Computed properties of Ga4Al4SiGe3O20 (P1)

Ga4Al4SiGe3O20 was built from GaAlGeO5 (Pc; itself made from Al2SiO5 by substitution) by replacing 25% of the Ge by Si in an ordered pattern.

PBE: plane-wave DFT, gave the structure
HSEsol: hybrid DFT, at the PBE geometry

Computing times, on virtual CPUs of a shared Intel Xeon (Granite Rapids) server
Method | k-points | One run
PBE | 4×3×3 | 3.5 min on 2 CPUs
r2SCAN | 4×3×3 | 1.9 min on 2 CPUs
HSEsol | 2×2×2 | 5.2 min on 4 CPUs
One run is the wall time to compute the 32-atom cell from scratch, at fixed geometry with those k-points, plus any analysis of its bands, orbitals and charges, which differs between methods.

The crystal is triclinic (P1). Its primitive cell in extended XYZ format, in Å:
32
Lattice="5.7992 -0.003 -0.0033 -0.0042 8.097 0.0165 -0.0046 0.0168 8.2416" pbc="T T T"
O 4.371 0.168 5.16
O 4.316 3.837 3.092
O 4.447 4.194 7.144
O 4.348 7.965 1.075
O 1.487 3.902 3.152
O 1.449 0.143 5.162
O 1.461 7.932 1.081
O 1.33 4.221 7.098
O 2.824 2.8 0.813
O 2.905 1.206 7.48
O 0.004 6.892 3.394
O 5.73 5.277 5.042
O 2.95 2.541 5.238
O 2.958 1.425 2.961
O 0.056 6.767 7.127
O 0.054 5.531 1.131
O 5.739 2.679 5.258
O 5.765 1.478 3.011
O 2.853 6.623 7.111
O 2.856 5.502 1.091
Al 1.404 6.163 8.253
Al 4.321 2.019 4.113
Al -0.002 7.114 5.308
Al 2.905 0.982 1.151
Ga 1.489 2.005 4.125
Ga 4.401 6.085 8.207
Ga 5.785 5.027 3.006
Ga 2.874 3.105 7.073
Si 5.776 4.075 6.158
Ge -0.004 8.061 2.079
Ge 2.911 0.057 6.159
Ge 2.878 4.013 2.07

Property | Method and value
Band gap (eV) | PBE gives 3.08, HSEsol gives 4.80
Formation energy (eV/atom) | PBE gives −2.216
Volume per atom (Å³) | PBE gives 12.09
Harmonic-mean electron mass (m_e) | PBE gives 0.361

In PBE the gap is direct; the valence edge is mainly O p.